Relaxed structures: MnCl3

Sheets with different numbers of (0001) layers were taken from layered MnCl3, stacked as in the bulk. Each sheet stands free in vacuum, and its atoms and in-plane lattice relaxed.

MnCl3 (P3212), spin-polarized, not the ground state, relaxed in rVV10:
{"group": "P3_212", "cell": {"a": 6.09, "c": 17.299}, "sites": [["Cl", "6c", 0.0298, 0.3737, 0.9194], ["Cl", "6c", 0.0313, 0.3338, 0.2565], ["Cl", "6c", 0.3018, 0.0101, 0.919], ["Mn", "3a", 0.0004, 0.0002, 0], ["Mn", "3a", 0.3307, 0.6654, 0]]}

A sheet of MnCl3 (P3212), 1 layer, spin-polarized, not the ground state, relaxed in rVV10:
8
Lattice="5.9881 0.2561 0 -2.7722 5.3139 0 0 0 15.8012" pbc="T T F"
Cl 4.139 0.433 6.525
Cl 1.235 1.931 6.521
Cl -1.872 3.725 6.521
Mn 3.022 1.969 7.901
Mn -2.733 5.291 7.901
Cl 4.91 1.769 9.277
Cl 2.161 3.535 9.28
Cl -0.946 5.329 9.28

A sheet of MnCl3 (P3212), 2 layers, spin-polarized, not the ground state, relaxed in rVV10:
16
Lattice="5.944 0 0 -2.972 5.4312 0 0 0 21.5677" pbc="T T F"
Cl 4.015 0.223 6.541
Cl 1.148 1.837 6.478
Cl -2.086 3.859 6.508
Mn 2.926 1.845 7.877
Mn 2.93 5.405 7.908
Cl 4.825 1.613 9.231
Cl 1.977 3.387 9.271
Cl -1.226 5.385 9.3
Cl 1.119 1.613 12.337
Cl 3.967 3.387 12.297
Cl 1.226 5.385 12.268
Mn 3.018 1.845 13.691
Mn -2.93 5.405 13.659
Cl 1.929 0.223 15.026
Cl 4.796 1.837 15.089
Cl 2.086 3.859 15.06
